Relaxed structures: Ti3AgS6

Films of Ti3AgS6 with (11-20) faces were cut to different thicknesses. Each has the bulk's composition, and bare surfaces. Indices refer to the conventional cell of the ordered crystal (R-3). The in-plane lattice was held at the bulk's, and all atoms relaxed.

Ti3AgS6 (R-3), relaxed in r2SCAN:
{"group": "R-3", "cell": {"a": 5.951, "c": 19.173}, "sites": [["Ag", "3a", 0, 0, 0], ["S", "18f", 0.0004, 0.6635, 0.0925], ["Ti", "3b", 0, 0, 0.5], ["Ti", "6c", 0, 0, 0.1679]]}

Ti3AgS6 (R-3), relaxed in PBEsol:
{"group": "R-3", "cell": {"a": 5.846, "c": 18.74}, "sites": [["Ag", "3a", 0, 0, 0], ["S", "18f", 0.0005, 0.34, 0.9098], ["Ti", "3b", 0, 0, 0.5], ["Ti", "6c", 0, 0, 0.1667]]}

Ti3AgS6 (R-3), relaxed in r2SCAN+D3(BJ)-ATM:
{"group": "R-3", "cell": {"a": 5.927, "c": 18.88}, "sites": [["Ag", "3a", 0, 0, 0], ["S", "18f", 0, 0.6615, 0.0913], ["Ti", "3b", 0, 0, 0.5], ["Ti", "6c", 0, 0, 0.1676]]}

The (11-20) surface of Ti3AgS6 (R-3), 5.8 Å film, relaxed in r2SCAN:
20
Lattice="9.3841 -0.023 0 -1.8206 7.0242 0 0 0 17.9127" pbc="T T F"
S 7.871 1.633 6.18
S 3.803 5.968 6.414
S 1.379 3.573 6.537
Ti 6.179 0.906 7.56
Ti -0.674 3.284 7.598
Ag 3.806 3.54 7.602
Ti 1.83 5.598 7.608
S 3.78 1.008 8.224
S -0.589 5.67 8.177
S 6.249 3.358 8.339
S 6.917 0.12 9.574
S 0.001 2.492 9.689
S 2.55 4.854 9.736
Ti 4.456 0.216 10.315
Ti 0.131 4.927 10.305
Ag 7.539 6.961 10.311
Ti 6.986 2.571 10.352
S 0.582 6.952 11.376
S 7.542 4.534 11.498
S 5.294 1.845 11.733

The (11-20) surface of Ti3AgS6 (R-3), 5.8 Å film, relaxed in PBEsol:
20
Lattice="9.1969 0.001 0 -1.7667 6.8768 0 0 0 17.9127" pbc="T T F"
S 7.597 1.739 6.123
S 3.748 5.856 6.421
S 1.371 3.475 6.554
Ti 5.999 0.956 7.578
Ti -0.682 3.251 7.6
Ag 3.745 3.484 7.604
Ti 1.793 5.513 7.617
S -0.594 5.592 8.2
S 3.647 1.025 8.275
S 6.106 3.358 8.401
S 6.806 0.082 9.512
S 0.068 2.414 9.638
S 2.543 4.724 9.713
Ti 4.397 0.187 10.312
Ti 6.913 2.484 10.335
Ti 0.155 4.803 10.295
Ag 7.4 6.833 10.309
S 0.577 6.84 11.359
S 7.397 4.461 11.492
S 5.315 1.701 11.79

The (11-20) surface of Ti3AgS6 (R-3), 5.8 Å film, relaxed in r2SCAN+D3(BJ)-ATM:
20
Lattice="9.2974 0.03 0 -1.7644 6.9431 0 0 0 17.9127" pbc="T T F"
S 7.915 1.534 6.248
S 3.796 5.942 6.404
S 1.381 3.567 6.489
Ag 3.799 3.524 7.549
Ti 6.142 0.931 7.576
Ti -0.641 3.225 7.599
Ti 1.824 5.563 7.611
S 3.718 1.037 8.234
S -0.571 5.623 8.195
S 6.221 3.379 8.304
S 6.842 0.137 9.609
S 0.049 2.45 9.679
S 2.574 4.806 9.718
Ti 4.408 0.262 10.314
Ti 6.922 2.586 10.336
Ti 0.178 4.866 10.301
Ag 7.501 6.935 10.363
S 0.621 6.863 11.424
S 7.504 4.518 11.509
S 5.149 1.982 11.665

The (11-20) surface of Ti3AgS6 (R-3), 8.8 Å film, relaxed in r2SCAN:
30
Lattice="9.3841 -0.023 0 -1.8206 7.0242 0 0 0 20.8353" pbc="T T F"
S 7.936 1.551 6.189
S 1.357 3.637 6.417
S 3.844 5.908 6.41
Ti 6.197 0.855 7.531
Ag 3.858 3.426 7.522
Ti -0.663 3.295 7.556
Ti 1.843 5.585 7.643
S 3.853 0.913 8.274
S -0.503 5.595 8.296
S 6.352 3.272 8.358
S 6.984 -0.011 9.512
S 0.151 2.41 9.499
S 2.679 4.703 9.604
Ag 0 0 10.418
Ti 4.692 -0.011 10.418
Ti 7.17 2.314 10.366
Ti 0.393 4.687 10.469
S 4.884 2.298 11.231
S 7.412 4.591 11.336
S 0.579 7.012 11.323
S 8.066 1.406 12.539
S 1.211 3.73 12.477
S 3.711 6.088 12.562
Ti 5.72 1.416 13.192
Ag 3.705 3.576 13.313
Ti 8.226 3.707 13.28
Ti 1.367 6.146 13.305
S 3.72 1.093 14.425
S 6.207 3.364 14.418
S -0.373 5.451 14.646

The (11-20) surface of Ti3AgS6 (R-3), 8.8 Å film, relaxed in PBEsol:
30
Lattice="9.1969 0.001 0 -1.7667 6.8768 0 0 0 20.8353" pbc="T T F"
S 7.623 1.701 6.153
S 1.348 3.542 6.487
S 3.788 5.81 6.468
Ti 5.994 0.92 7.573
Ti -0.685 3.287 7.599
Ag 3.776 3.384 7.569
Ti 1.797 5.498 7.699
S 3.697 0.949 8.342
S -0.527 5.547 8.333
S 6.183 3.311 8.439
S 0.183 2.353 9.484
S 5.083 6.861 9.485
S 2.658 4.589 9.627
Ti 7.047 2.282 10.349
Ag 0 0 10.418
Ti 4.598 0.001 10.418
Ti 0.383 4.595 10.486
S 4.772 2.289 11.208
S 2.347 0.017 11.35
S 7.247 4.525 11.352
S 1.247 3.567 12.396
S 7.958 1.331 12.502
S 3.733 5.928 12.494
Ti 5.634 1.38 13.136
Ti 8.116 3.59 13.236
Ag 3.654 3.494 13.266
Ti 1.436 5.958 13.263
S 6.082 3.336 14.349
S 3.642 1.068 14.368
S -0.193 5.177 14.683

The (11-20) surface of Ti3AgS6 (R-3), 8.8 Å film, relaxed in r2SCAN+D3(BJ)-ATM:
30
Lattice="9.2974 0.03 0 -1.7644 6.9431 0 0 0 20.8353" pbc="T T F"
S 7.884 1.564 6.205
S 1.353 3.623 6.409
S 3.82 5.893 6.398
Ti 6.127 0.905 7.538
Ag 3.84 3.423 7.499
Ti -0.655 3.268 7.56
Ti 1.834 5.561 7.651
S 3.783 0.953 8.303
S -0.501 5.569 8.307
S 6.294 3.308 8.373
S 0.186 2.383 9.488
S 5.158 6.953 9.495
S 2.684 4.66 9.598
Ag 0 0 10.418
Ti 4.649 0.015 10.418
Ti 7.127 2.331 10.368
Ti 0.406 4.642 10.467
S 4.849 2.313 11.237
S 2.375 0.02 11.34
S 7.347 4.59 11.348
S 8.034 1.404 12.528
S 1.239 3.665 12.463
S 3.75 6.02 12.533
Ti 5.699 1.412 13.184
Ag 3.693 3.55 13.336
Ti 8.188 3.705 13.275
Ti 1.406 6.068 13.297
S 3.714 1.08 14.437
S 6.18 3.35 14.427
S -0.351 5.41 14.631

The (11-20) surface of Ti3AgS6 (R-3), 11.7 Å film, relaxed in r2SCAN:
40
Lattice="9.3841 -0.023 0 -1.8206 7.0242 0 0 0 23.758" pbc="T T F"
S 8.089 1.384 6.271
S 1.36 3.642 6.389
S 3.834 5.909 6.381
Ti 6.247 0.839 7.547
Ag 3.874 3.433 7.515
Ti -0.642 3.226 7.551
Ti 1.857 5.575 7.616
S 3.88 0.906 8.277
S 6.378 3.215 8.319
S -0.491 5.565 8.267
S 0.182 2.368 9.496
S 5.194 6.986 9.507
S 2.681 4.695 9.575
Ag -1.719 6.913 10.281
Ti 7.203 2.309 10.444
Ti 4.707 -0.009 10.467
Ti 0.373 4.657 10.469
S 4.98 2.213 11.324
S 0.662 6.924 11.341
S 7.478 4.505 11.35
S 8.186 1.265 12.434
S 1.299 3.601 12.417
S 3.867 5.996 12.408
Ti 5.963 1.169 13.314
Ti 8.459 3.487 13.291
Ti 1.588 5.868 13.289
Ag 3.68 3.612 13.477
S -0.72 5.829 14.183
S 3.599 1.132 14.262
S 6.151 3.515 14.251
S 6.788 0.263 15.439
S -0.098 2.595 15.481
S 2.452 4.959 15.491
Ti 0.104 4.95 16.142
Ag 9.292 0.045 16.243
Ti 4.424 0.275 16.207
Ti 6.919 2.639 16.211
S 7.511 4.593 17.377
S 0.602 6.883 17.369
S 5.077 2.093 17.487

The (11-20) surface of Ti3AgS6 (R-3), 11.7 Å film, relaxed in PBEsol:
40
Lattice="9.1969 0.001 0 -1.7667 6.8768 0 0 0 23.758" pbc="T T F"
S 7.9 1.409 6.324
S 1.336 3.576 6.464
S 3.77 5.806 6.457
Ti 6.077 0.891 7.615
Ti -0.665 3.202 7.625
Ag 3.775 3.396 7.574
Ti 1.805 5.5 7.696
S -0.523 5.515 8.337
S 3.736 0.952 8.356
S 6.207 3.237 8.4
S 0.209 2.321 9.52
S 5.108 6.835 9.522
S 2.647 4.594 9.624
Ag -1.693 6.792 10.367
Ti 4.607 0.015 10.491
Ti 7.07 2.273 10.469
Ti 0.356 4.581 10.497
S 4.853 2.224 11.329
S 7.291 4.456 11.382
S 0.642 6.833 11.38
S 8.059 1.216 12.429
S 1.307 3.483 12.378
S 3.855 5.86 12.376
Ti 5.842 1.167 13.289
Ti 8.305 3.425 13.267
Ti 1.592 5.735 13.261
Ag 3.641 3.523 13.391
S -0.699 5.722 14.134
S 3.506 1.118 14.238
S 6.037 3.482 14.236
S 6.705 0.203 15.358
S -0.021 2.487 15.402
S 2.471 4.801 15.421
Ti 4.38 0.237 16.133
Ti 6.835 2.549 16.143
Ti 0.143 4.816 16.062
Ag 9.137 0.044 16.184
S 7.375 4.51 17.301
S 0.613 6.74 17.294
S 5.012 2.031 17.434

The (11-20) surface of Ti3AgS6 (R-3), 11.7 Å film, relaxed in r2SCAN+D3(BJ)-ATM:
40
Lattice="9.2974 0.03 0 -1.7644 6.9431 0 0 0 23.758" pbc="T T F"
S 8.029 1.404 6.294
S 1.353 3.632 6.384
S 3.809 5.899 6.374
Ag 3.852 3.436 7.495
Ti 6.174 0.891 7.558
Ti -0.634 3.205 7.56
Ti 1.844 5.557 7.628
S 3.805 0.951 8.305
S 6.318 3.257 8.339
S -0.492 5.542 8.283
S 0.212 2.348 9.491
S 5.179 6.931 9.499
S 2.683 4.663 9.574
Ag -1.684 6.85 10.326
Ti 4.655 0.028 10.468
Ti 7.152 2.325 10.45
Ti 0.386 4.619 10.473
S 4.93 2.244 11.324
S 7.412 4.512 11.366
S 0.68 6.882 11.362
S 8.134 1.272 12.434
S 1.322 3.548 12.396
S 3.888 5.948 12.392
Ti 5.912 1.192 13.308
Ti 8.409 3.488 13.29
Ti 1.616 5.811 13.285
Ag 3.686 3.58 13.432
S -0.681 5.767 14.184
S 3.555 1.139 14.267
S 6.12 3.529 14.259
S 6.746 0.26 15.419
S -0.039 2.535 15.453
S 2.494 4.887 15.475
Ti 0.158 4.872 16.13
Ti 4.401 0.281 16.198
Ti 6.89 2.625 16.2
Ag 9.212 0.081 16.263
S 7.491 4.561 17.384
S 0.649 6.798 17.374
S 5.035 2.112 17.464
